Au2SbAsS4 (P1)

This crystal was built from AuSbS2 (P-1) by replacing 50% of the Sb by As in an ordered pattern.

The geometry is from PBEsol (our DFT code, 420 eV cutoff). Single-point runs followed with G0W0@HSE06 (VASP). Values from r2SCAN (our DFT code) follow a separate relaxation.

Computing times, on virtual CPUs of a shared AMD EPYC server
Method | k-points | One run
PBEsol (our DFT code) | 5×4×4 | 66 s on 1 CPU
r2SCAN (our DFT code) | 5×4×4 | 44 s on 1 CPU
OFR2 (VASP) | 5×4×4 | not given
HSE06 (VASP) | 3×3×3 | not given
DD-RSH-CAM (VASP) | 3×3×3 | not given
G0W0@HSE06 (VASP) | 2×2×2 | not given
evGW0@r2SCAN (VASP) | 2×2×2 | not given
One run is the wall time to compute the 8-atom cell from scratch, at fixed geometry with those k-points, plus any analysis of its bands, orbitals and charges, which differs between methods. One run of DD-RSH-CAM (VASP) leaves out the run for its permittivity.

The G0W0@HSE06 gap is rough, as its basis and k-mesh aren't fully converged. Spin-orbit coupling is left out of the properties listed below, though the crystal holds Sb. The formation energy's elemental references include the S8 molecule.

data_Au2SbAsS4
_symmetry_space_group_name_H-M 'P1'
_symmetry_Int_Tables_number 1
_cell_length_a 5.365
_cell_length_b 6.346
_cell_length_c 6.354
_cell_angle_alpha 66
_cell_angle_beta 87.57
_cell_angle_gamma 79.62
loop_
_atom_site_label
_atom_site_fract_x
_atom_site_fract_y
_atom_site_fract_z
S1 0.7715 0.8804 0.1358
S2 0.2177 0.1158 0.8455
S3 0.5915 0.7246 0.7244
S4 0.4296 0.2814 0.2868
As1 0.6227 0.0818 0.7172
Sb1 0.3453 0.905 0.3021
Au1 0.9657 0.4751 0.7577
Au2 0.0559 0.536 0.2304

Property | Method and value
Band gap (eV) | PBEsol gives 0.71, G0W0@HSE06 gives 1.50, r2SCAN gives 1.28
Formation energy (eV/atom) | PBEsol gives −0.075, r2SCAN gives −0.130
Volume per atom (Å³) | PBEsol gives 24.29, r2SCAN gives 26.38
Bulk modulus (GPa) | PBEsol gives 22, r2SCAN gives 22

In PBEsol the gap is indirect; the valence edge is mainly S p and Au d. The self-consistent evGW0@r2SCAN in the program VASP gives a band gap of 1.40 eV. The machine-learned potential PET-OMat-S has no result, as it relaxes the crystal to another structure.

At 0 K, PBEsol finds no imaginary vibration at the zone centre.